Relaxed structures from a DFT study of interstitial N in CdS (P63mc)

They can include metastable forms and reference structures, such as a clean host or a free molecule. Learned potentials proposed many of the starting structures, and made any amorphous part.

A periodic cell (Cd24NS24, charge +2, net moment 1 μB), relaxed in DD-RSH-CAM:
49
Lattice="8.2872 0 -6.7361 -4.1436 7.1769 -6.7361 4.1436 7.1769 6.7361" pbc="T T T"
Cd 2.026 8.226 -10.071
S 4.15 4.769 -7.553
S 1.985 8.357 -7.576
S 6.14 8.425 -7.569
Cd 7.728 2.646 -7.354
Cd 8.243 9.575 -6.766
Cd 2.085 5.963 -6.747
Cd 6.16 6.058 -6.718
Cd 4.048 9.55 -6.704
Cd 6.187 13.088 -6.73
Cd -2.111 5.895 -6.581
Cd 0.053 9.596 -6.536
N -2.969 8.904 -4.913
S 7.998 2.504 -4.683
S 4.25 2.367 -4.289
S 6.276 5.945 -4.195
S 2.203 5.989 -4.229
S 8.278 9.526 -4.24
S 4.251 9.557 -4.189
S 6.299 13.095 -4.212
S -1.989 5.821 -4.109
S 0.23 9.542 -4.06
Cd 0.183 4.779 -3.458
Cd 4.212 4.737 -3.407
Cd 8.363 4.824 -3.371
Cd 4.23 11.925 -3.353
Cd 2.285 8.324 -3.264
Cd 6.269 8.323 -3.318
Cd 0.095 11.945 -3.31
Cd 8.334 11.868 -3.331
Cd -1.65 8.129 -3.223
S 10.124 8.208 -1.054
S 4.116 4.667 -0.882
S 8.275 4.722 -0.876
S -0.039 4.991 -0.95
S 6.104 8.335 -0.76
S 2.054 8.351 -0.755
S 0.01 11.991 -0.807
S 4.101 12.035 -0.817
Cd 6.182 5.88 -0.091
Cd 8.218 9.546 -0.111
Cd 2.121 5.93 -0.038
Cd 4.061 9.644 0.011
S 1.628 1.448 0.227
S 2.168 5.83 2.474
S 6.294 5.876 2.473
Cd 6.277 8.31 2.632
S 4.154 9.525 2.601
Cd 2.018 8.234 3.145

A periodic cell (Cd24NS24, charge +1, net moment 2 μB), relaxed in DD-RSH-CAM:
49
Lattice="8.2872 0 -6.7361 -4.1436 7.1769 -6.7361 4.1436 7.1769 6.7361" pbc="T T T"
Cd 4.093 4.797 -10.048
Cd 2.164 8.393 -10.039
Cd 6.202 8.401 -10.038
S 4.111 4.765 -7.521
S 6.179 8.345 -7.507
S 2.047 8.351 -7.504
Cd 4.123 2.399 -6.665
Cd 8.261 2.39 -6.695
Cd 2.042 5.95 -6.712
Cd 6.161 5.966 -6.664
Cd 4.116 9.546 -6.678
Cd -0.009 9.565 -6.675
Cd 8.246 9.572 -6.75
Cd 6.187 13.129 -6.682
S 8.322 2.431 -4.169
S 2 5.884 -4.175
S -2.144 6.018 -4.154
S -0.027 9.586 -4.151
S 8.244 9.613 -4.215
S 6.2 13.186 -4.154
S 4.228 2.401 -4.14
S 6.192 5.93 -4.141
S 4.116 9.508 -4.124
Cd 1.999 8.295 -3.417
Cd 6.24 8.326 -3.418
Cd 4.155 11.927 -3.416
Cd 4.103 4.783 -3.292
Cd 8.308 4.808 -3.326
Cd -0.016 11.974 -3.318
Cd 2.473 0.944 -3.172
Cd -0.114 4.971 -3.178
Cd 10.152 8.382 -3.204
S 1.985 8.323 -0.864
S 6.268 8.338 -0.867
S 4.097 12.007 -0.864
S 2.054 1.179 -0.752
S 4.106 4.772 -0.771
S 8.278 4.751 -0.788
S -0.03 11.963 -0.796
S -0.014 4.799 -0.701
S 10.334 8.357 -0.723
Cd 4.107 9.549 -0.585
Cd 6.202 5.953 -0.024
Cd 2.075 5.984 0.089
Cd 2.024 13.127 0.062
S 4.677 9.351 2.093
S 6.212 5.913 2.518
S 2.086 6.064 2.614
N 3.579 9.893 3.048

A periodic cell (Cd24NS24, net moment 1 μB), relaxed in DD-RSH-CAM:
49
Lattice="8.2872 0 -6.7361 -4.1436 7.1769 -6.7361 4.1436 7.1769 6.7361" pbc="T T T"
Cd 4.456 4.569 -9.977
S 2.107 8.499 -7.714
S 6.259 8.388 -7.608
S 4.276 4.776 -7.483
Cd 2.079 6.032 -7.15
Cd 4.183 9.588 -6.809
Cd 4.167 2.385 -6.723
Cd 6.331 6.017 -6.72
N 6.29 13.893 -4.555
S 2.084 5.989 -4.482
S 8.451 2.554 -4.273
S 4.146 9.43 -4.279
S 8.379 9.488 -4.266
S 0.055 9.601 -4.253
S 4.118 2.478 -4.212
S -2.042 6.007 -4.208
S 6.294 5.996 -4.19
Cd 6.316 1.493 -3.524
Cd 0.097 4.818 -3.498
Cd 4.12 4.896 -3.479
Cd 2.052 8.268 -3.457
Cd 2.144 1.176 -3.361
Cd -2.015 8.407 -3.403
Cd 6.273 8.396 -3.391
Cd 0.028 11.972 -3.365
S 6.223 12.763 -3.362
Cd 8.384 4.887 -3.312
Cd 3.895 11.691 -3.297
S 0.067 4.845 -0.948
S 4.163 4.829 -0.925
S 2.094 8.378 -0.918
S 6.253 8.383 -0.86
S 10.415 8.47 -0.867
S 2.116 1.196 -0.837
S 8.37 4.845 -0.778
S 4.062 11.89 -0.783
S -0.038 11.999 -0.823
Cd 4.184 2.441 -0.063
Cd 0.072 2.479 -0.073
Cd 6.232 5.979 -0.055
Cd 0.043 9.591 -0.069
Cd 2.112 6.005 -0.04
Cd 4.163 9.507 0.013
Cd 2.04 13.165 -0.001
Cd 10.393 6.114 0.073
S 2.152 6.006 2.487
S 6.244 5.975 2.498
S 4.22 9.56 2.535
Cd 2.173 8.357 3.355

A periodic cell (Cd24NS24, charge -1), relaxed in DD-RSH-CAM:
49
Lattice="8.2872 0 -6.7361 -4.1436 7.1769 -6.7361 4.1436 7.1769 6.7361" pbc="T T T"
Cd 4.04 4.974 -10.015
N 5.7 6.35 -9.883
Cd 5.942 8.531 -9.932
Cd 6.173 6.055 -7.61
S 4.004 4.732 -7.458
S 1.989 8.384 -7.548
S 6.175 8.596 -7.391
Cd 8.213 2.376 -6.734
Cd 2.018 6.008 -6.656
Cd 4.016 9.623 -6.665
Cd 8.299 9.663 -6.634
S 6.257 6.083 -4.516
S -1.389 6.02 -4.34
S 6.093 13.198 -4.251
S 4.077 2.415 -4.178
S 8.118 2.507 -4.217
S 2.231 5.998 -4.151
S -0.174 9.583 -4.159
S 4.017 9.547 -4.14
S 8.278 9.736 -4.119
Cd 4.363 4.859 -3.458
Cd 6.198 8.368 -3.502
Cd 6.133 1.205 -3.357
Cd 0.333 4.525 -3.372
Cd 8.175 4.926 -3.446
Cd 1.885 8.36 -3.355
Cd 10.307 8.429 -3.39
Cd 4.108 11.928 -3.362
S 0.053 4.732 -0.881
S 4.127 4.763 -0.883
S 8.206 4.803 -0.891
S 6.182 8.329 -0.926
S 10.291 8.378 -0.852
S 1.999 1.179 -0.819
S 2 8.393 -0.811
S 4.144 11.949 -0.844
S -0.036 12.026 -0.818
Cd 4.136 9.545 -0.079
Cd 4.047 2.39 0.041
Cd 2.07 5.985 -0.021
Cd 6.154 5.982 -0.002
Cd 10.272 5.982 -0.045
Cd 8.207 9.531 0.019
Cd 2.057 13.12 0.024
S 6.176 5.923 2.529
S 2.044 6.026 2.523
S 4.182 9.393 2.459
Cd 4.08 4.785 3.376
Cd 6.236 8.287 3.403

A periodic cell (Cd24NS24, charge -3), relaxed in DD-RSH-CAM:
49
Lattice="8.2872 0 -6.7361 -4.1436 7.1769 -6.7361 4.1436 7.1769 6.7361" pbc="T T T"
N 4.133 7.168 -11.842
Cd 4.141 5.222 -10.417
Cd 2.451 8.164 -10.411
Cd 5.854 8.161 -10.405
S 4.118 4.851 -7.71
S 6.163 8.311 -7.7
S 2.147 8.356 -7.711
Cd 1.978 5.947 -6.887
Cd 6.28 5.911 -6.873
Cd 4.163 9.653 -6.871
Cd 4.121 2.489 -6.829
Cd 0.097 9.53 -6.833
Cd 8.207 9.503 -6.829
Cd 8.302 1.966 -6.374
Cd -2.447 6.169 -6.369
Cd 6.553 13.373 -6.356
S 4.322 2.324 -4.289
S 2.224 5.86 -4.283
S 6.275 6.161 -4.27
S -0.139 9.464 -4.292
S 3.973 9.511 -4.272
S 8.272 9.762 -4.289
S 8.312 2.879 -3.945
S -1.643 5.75 -3.939
S 5.782 12.92 -3.918
Cd 4.351 4.726 -3.463
Cd 1.924 8.238 -3.465
Cd 6.184 8.574 -3.461
Cd 0.354 4.555 -3.164
Cd 8.354 5.203 -3.162
Cd 3.749 11.783 -3.155
S 2.167 1.211 -0.92
S 4.216 4.789 -0.903
S 2.034 8.298 -0.902
S 6.165 8.429 -0.898
S 10.286 8.435 -0.919
S -0.042 11.869 -0.92
S 0.078 4.531 -0.662
S 8.461 4.974 -0.659
S 3.876 12.007 -0.652
Cd 2.075 5.899 -0.021
Cd 6.276 6.018 -0.022
Cd 4.067 9.591 -0.018
S 6.029 5.909 2.492
S 2.111 6.195 2.489
S 4.31 9.461 2.495
Cd 3.956 4.675 3.319
Cd 6.413 8.268 3.318
Cd 2.079 8.607 3.323

A periodic cell (Cd24NS24, charge -2, net moment 1 μB), relaxed in DD-RSH-CAM:
49
Lattice="8.2872 0 -6.7361 -4.1436 7.1769 -6.7361 4.1436 7.1769 6.7361" pbc="T T T"
N 4.23 7.165 -11.847
Cd 5.913 8.227 -10.354
Cd 4.114 5.114 -10.319
Cd 2.358 8.224 -10.27
S 4.124 4.825 -7.678
S 6.177 8.325 -7.698
S 2.154 8.36 -7.644
Cd 4.15 2.456 -6.801
Cd 2.004 5.946 -6.843
Cd 6.26 5.932 -6.844
Cd 8.233 9.486 -6.793
Cd 0.099 9.558 -6.816
Cd 4.184 9.654 -6.832
Cd 8.378 2.047 -6.464
Cd -2.34 6.126 -6.525
Cd 6.587 13.322 -6.403
S 4.282 2.35 -4.264
S 2.158 5.894 -4.261
S 6.224 6.146 -4.263
S -0.134 9.485 -4.28
S 4.005 9.538 -4.252
S 8.281 9.712 -4.251
S -1.775 5.786 -4.058
S 8.242 2.802 -4.025
S 5.846 13.003 -3.974
Cd 4.275 4.749 -3.445
Cd 1.944 8.283 -3.447
Cd 6.184 8.545 -3.428
Cd 0.249 4.591 -3.235
Cd 8.279 5.136 -3.19
Cd 3.799 11.835 -3.208
S 2.193 1.211 -0.938
S 4.206 4.799 -0.891
S 2.044 8.301 -0.895
S 6.195 8.417 -0.876
S 10.353 8.407 -0.853
S -0.005 11.852 -0.913
S 0.045 4.584 -0.73
S 8.459 4.946 -0.692
S 3.952 11.985 -0.705
Cd 2.063 5.904 -0.032
Cd 6.282 6.003 -0.027
Cd 4.084 9.569 -0.03
S 6.039 5.927 2.492
S 2.06 6.13 2.494
S 4.25 9.471 2.495
Cd 3.968 4.699 3.317
Cd 6.365 8.302 3.289
Cd 2.076 8.519 3.361

A periodic cell (Cd24NS24, charge +1, net moment 2 μB), relaxed in HSE06:
49
Lattice="8.2872 0 -6.7361 -4.1436 7.1769 -6.7361 4.1436 7.1769 6.7361" pbc="T T T"
N 2.626 6.299 -10.42
Cd 4.359 4.82 -9.911
Cd 2.199 8.527 -9.941
S 2.071 8.399 -7.457
S 6.215 8.405 -7.52
S 4.164 4.787 -7.433
Cd -2.077 6.038 -6.675
Cd 2.082 6 -6.703
Cd 6.232 6.031 -6.662
Cd 4.16 9.581 -6.67
Cd 8.273 9.606 -6.702
Cd 4.145 2.384 -6.642
S 5.743 12.79 -4.644
S 8.354 2.414 -4.214
S 2.088 5.94 -4.173
S -1.996 6.036 -4.156
S 0.034 9.576 -4.157
S 8.252 9.694 -4.165
S 4.219 2.343 -4.119
S 6.187 6.035 -4.14
S 4.112 9.494 -4.144
Cd 8.234 4.792 -3.421
Cd 2.099 1.211 -3.318
Cd 0.033 4.785 -3.305
Cd 4.155 4.76 -3.33
Cd 2.043 8.289 -3.303
Cd -2.031 8.417 -3.311
Cd 6.246 8.42 -3.292
Cd 3.706 11.733 -3.17
S 8.222 4.756 -0.87
S 10.358 8.463 -0.858
S 0.057 11.976 -0.858
S 2.086 1.22 -0.798
S -0.007 4.824 -0.777
S 4.118 4.804 -0.793
S 2.06 8.403 -0.771
S 6.223 8.41 -0.77
S 4.131 11.978 -0.753
Cd 10.352 6.014 -0.588
Cd 0.023 2.423 -0.011
Cd 6.193 6.006 -0.022
Cd 4.132 2.43 0.053
Cd 2.065 6.012 0.051
Cd 4.14 9.573 0.061
S 6.154 6.023 2.52
S 2.034 6.038 2.603
S 4.175 9.586 2.583
Cd 4.105 4.794 3.327
Cd 2.046 8.475 3.324

A periodic cell (Cd24NS24, charge +1, net moment 2 μB), relaxed in DD-RSH-CAM:
49
Lattice="8.2872 0 -6.7361 -4.1436 7.1769 -6.7361 4.1436 7.1769 6.7361" pbc="T T T"
N 2.635 6.308 -10.425
Cd 4.362 4.79 -9.914
Cd 2.184 8.548 -9.94
S 2.071 8.403 -7.459
S 6.214 8.411 -7.521
S 4.163 4.79 -7.437
Cd -2.075 6.037 -6.674
Cd 2.083 6.005 -6.695
Cd 6.23 6.036 -6.664
Cd 4.16 9.584 -6.665
Cd 8.275 9.611 -6.712
Cd 4.145 2.388 -6.647
S 5.76 12.805 -4.643
S 8.347 2.408 -4.215
S 2.088 5.932 -4.169
S -2.004 6.025 -4.154
S 0.032 9.568 -4.154
S 8.24 9.68 -4.174
S 4.209 2.339 -4.122
S 6.183 6.026 -4.14
S 4.109 9.491 -4.14
Cd 8.234 4.787 -3.418
Cd 2.091 1.204 -3.318
Cd 0.03 4.782 -3.302
Cd 4.153 4.755 -3.326
Cd 2.043 8.283 -3.303
Cd -2.036 8.41 -3.312
Cd 6.234 8.41 -3.292
Cd 3.725 11.74 -3.172
S 8.23 4.757 -0.867
S 10.359 8.473 -0.864
S 0.062 11.979 -0.864
S 2.088 1.222 -0.796
S -0.006 4.83 -0.771
S 4.119 4.809 -0.788
S 2.065 8.405 -0.768
S 6.224 8.412 -0.771
S 4.137 11.986 -0.752
Cd 10.36 6.023 -0.586
Cd 0.024 2.427 -0.013
Cd 6.199 6.007 -0.024
Cd 4.132 2.431 0.054
Cd 2.066 6.016 0.058
Cd 4.144 9.579 0.061
S 6.158 6.018 2.518
S 2.032 6.036 2.612
S 4.171 9.584 2.585
Cd 4.108 4.792 3.32
Cd 2.041 8.475 3.319

A periodic cell (Cd24NS24, atomic moments summing to 0.7 μB), relaxed in r2SCAN+rVV10:
49
Lattice="8.2872 0 -6.7361 -4.1436 7.1769 -6.7361 4.1436 7.1769 6.7361" pbc="T T T"
Cd 6.258 8.764 -9.971
S 4.01 4.747 -7.72
S 2.034 8.402 -7.61
S 6.154 8.496 -7.473
Cd 6.16 5.957 -7.157
Cd 2.033 6.003 -6.814
Cd 8.283 9.601 -6.72
Cd 4.046 9.656 -6.718
N -2.745 5.68 -4.544
S 6.207 5.989 -4.497
S 4.091 2.425 -4.252
S 2.21 6.065 -4.287
S 0.037 9.69 -4.277
S 5.983 13.222 -4.276
S 8.257 2.404 -4.208
S 8.224 9.498 -4.209
S 4.098 9.63 -4.191
Cd 4.255 4.821 -3.455
Cd 8.208 4.852 -3.499
Cd 6.13 8.289 -3.476
Cd 7.969 11.898 -3.532
Cd 2.049 1.218 -3.364
Cd 6.161 1.229 -3.404
S -1.728 6.187 -3.352
Cd 2.029 8.415 -3.388
Cd 10.345 8.447 -3.359
Cd 0.381 4.709 -3.297
Cd 4.005 11.991 -3.305
S 8.196 4.813 -0.952
S 4.123 4.803 -0.919
S 2.037 8.4 -0.859
S 6.162 8.365 -0.925
S -0.117 11.963 -0.873
S 2.058 1.135 -0.825
S 0.101 4.746 -0.777
S 10.331 8.411 -0.834
S 4.045 12.006 -0.776
Cd 4.099 2.418 -0.078
Cd 10.245 5.997 -0.074
Cd 4.133 9.585 -0.058
Cd 8.218 9.576 -0.06
Cd 0.011 2.35 -0.002
Cd 2.116 6.031 0.017
Cd 6.17 6 -0.039
Cd 1.936 13.115 0.083
S 6.158 6.038 2.487
S 2.041 6.052 2.537
S 4.135 9.603 2.495
Cd 4.107 4.878 3.353
